Crystal record: Ba2SnWS6 (Pmn21)

Ba2SnWS6 was modelled from BaTeS3 (Pnma) by replacing 50% of the Te by Sn in an ordered pattern, then replacing Te by W.

VASP relaxed the cell in r2SCAN, with PBE PAW potentials (S, Sn_d, Ba_sv_GW, W_sv), a 520 eV cutoff, Gaussian smearing of 0.02 eV. That geometry also served for the hybrid HSE06 (VASP). A copy was also relaxed with PBEsol (GPAW).

Computing times, on virtual CPUs of a shared Intel Xeon server
Method | k-points | One run
r2SCAN (VASP) | 3×3×2 | not given
PBEsol (GPAW) | 3×3×2 | 3.2 min on 4 CPUs
LAK (VASP) | 3×3×2 | not given
mTASK (VASP) | 3×3×2 | not given
M05-2X (VASP) | 2×2×1 | not given
HSE06 (VASP) | 2×2×1 | not given
One run is the wall time to compute the 20-atom cell from scratch, at fixed geometry with those k-points, plus any analysis of its bands, orbitals and charges, which differs between methods.

Spin-orbit coupling is left out of the properties listed below, though the crystal holds W. The formation energy's elemental references include the S8 molecule.

data_Ba2SnWS6
_symmetry_space_group_name_H-M 'Pmn21'
_symmetry_Int_Tables_number 31
_cell_length_a 6.93
_cell_length_b 6.803
_cell_length_c 11.049
_cell_angle_alpha 90
_cell_angle_beta 90
_cell_angle_gamma 90
loop_
_atom_site_label
_atom_site_fract_x
_atom_site_fract_y
_atom_site_fract_z
S1 0 0.378 0.9255
S2 0 0.93 0.562
S3 0.2553 0.6615 0.1757
S4 0.2655 0.1016 0.3323
Sn1 0 0.6364 0.7584
W1 0 0.1244 0.7235
Ba1 0 0.4783 0.4305
Ba2 0 0.0154 0.0841

Method | Band gap (eV) | Formation energy (eV/atom) | Volume per atom (Å³) | Harmonic-mean hole mass (m_e)
r2SCAN | 0.46 | −1.259 | 26.04 | 0.90
HSE06 | 0.78 | n/a | n/a | n/a
PBEsol | 0.25 | −1.126 | 24.79 | n/a

In r2SCAN the gap is nearly direct; the valence edge is mainly S p and W d; the conduction edge is mainly W d. M05-2X typically makes a semiconductor's gap 2.1 eV too wide. The hybrid M05-2X in the program VASP disagrees on the band gap, giving 2.79 eV.

At 0 K, the machine-learned potential SevenNet-l3i5 finds no imaginary vibration in a supercell of 80 atoms.